Relaxed structures: CsKAgSbCl6

In CsKAgSbCl6, every Sb atom was replaced by Sc, La or Au. Each began in the structure of CsKAgSbCl6, and the atoms and the lattice relaxed within its symmetry.

CsKAgSbCl6 (F-43m), unstable to distortion according to a learned potential, relaxed in r2SCAN (VASP):
{"group": "F-43m", "cell": {"a": 10.635}, "sites": [["Ag", "4b", 0, 0, 0.5], ["Cl", "24f", 0, 0, 0.2484], ["Cs", "4d", 0.25, 0.25, 0.75], ["K", "4c", 0.25, 0.25, 0.25], ["Sb", "4a", 0, 0, 0]]}

CsKAgSbCl6 (F-43m), unstable to distortion according to a learned potential, relaxed in r2SCAN+rVV10 (VASP):
{"group": "F-43m", "cell": {"a": 10.556}, "sites": [["Ag", "4b", 0, 0, 0.5], ["Cl", "24f", 0, 0, 0.2492], ["Cs", "4d", 0.25, 0.25, 0.75], ["K", "4c", 0.25, 0.25, 0.25], ["Sb", "4a", 0, 0, 0]]}

CsKAgScCl6 (F-43m), relaxed in PBE (VASP):
{"group": "F-43m", "cell": {"a": 10.504}, "sites": [["Ag", "4b", 0, 0, 0.5], ["Cl", "24f", 0, 0, 0.2384], ["Cs", "4d", 0.25, 0.25, 0.75], ["K", "4c", 0.25, 0.25, 0.25], ["Sc", "4a", 0, 0, 0]]}

CsKAgScCl6 (F-43m), relaxed in r2SCAN+rVV10 (VASP):
{"group": "F-43m", "cell": {"a": 10.308}, "sites": [["Ag", "4b", 0, 0, 0.5], ["Cl", "24f", 0, 0, 0.2405], ["Cs", "4d", 0.25, 0.25, 0.75], ["K", "4c", 0.25, 0.25, 0.25], ["Sc", "4a", 0, 0, 0]]}

CsKAgLaCl6 (F-43m), unstable to distortion according to a learned potential, relaxed in PBE (VASP):
{"group": "F-43m", "cell": {"a": 11.026}, "sites": [["Ag", "4b", 0, 0, 0.5], ["Cl", "24f", 0, 0, 0.251], ["Cs", "4d", 0.25, 0.25, 0.75], ["K", "4c", 0.25, 0.25, 0.25], ["La", "4a", 0, 0, 0]]}

CsKAgLaCl6 (F-43m), unstable to distortion according to a learned potential, relaxed in r2SCAN+rVV10 (VASP):
{"group": "F-43m", "cell": {"a": 10.836}, "sites": [["Ag", "4b", 0, 0, 0.5], ["Cl", "24f", 0, 0, 0.2533], ["Cs", "4d", 0.25, 0.25, 0.75], ["K", "4c", 0.25, 0.25, 0.25], ["La", "4a", 0, 0, 0]]}

CsKAgAuCl6 (F-43m), unstable to distortion according to a learned potential, relaxed in PBE (VASP):
{"group": "F-43m", "cell": {"a": 10.333}, "sites": [["Ag", "4b", 0, 0, 0.5], ["Au", "4a", 0, 0, 0], ["Cl", "24f", 0, 0, 0.247], ["Cs", "4d", 0.25, 0.25, 0.75], ["K", "4c", 0.25, 0.25, 0.25]]}

CsKAgAuCl6 (F-43m), unstable to distortion according to a learned potential, relaxed in r2SCAN+rVV10 (VASP):
{"group": "F-43m", "cell": {"a": 10.146}, "sites": [["Ag", "4b", 0, 0, 0.5], ["Au", "4a", 0, 0, 0], ["Cl", "24f", 0, 0, 0.2479], ["Cs", "4d", 0.25, 0.25, 0.75], ["K", "4c", 0.25, 0.25, 0.25]]}
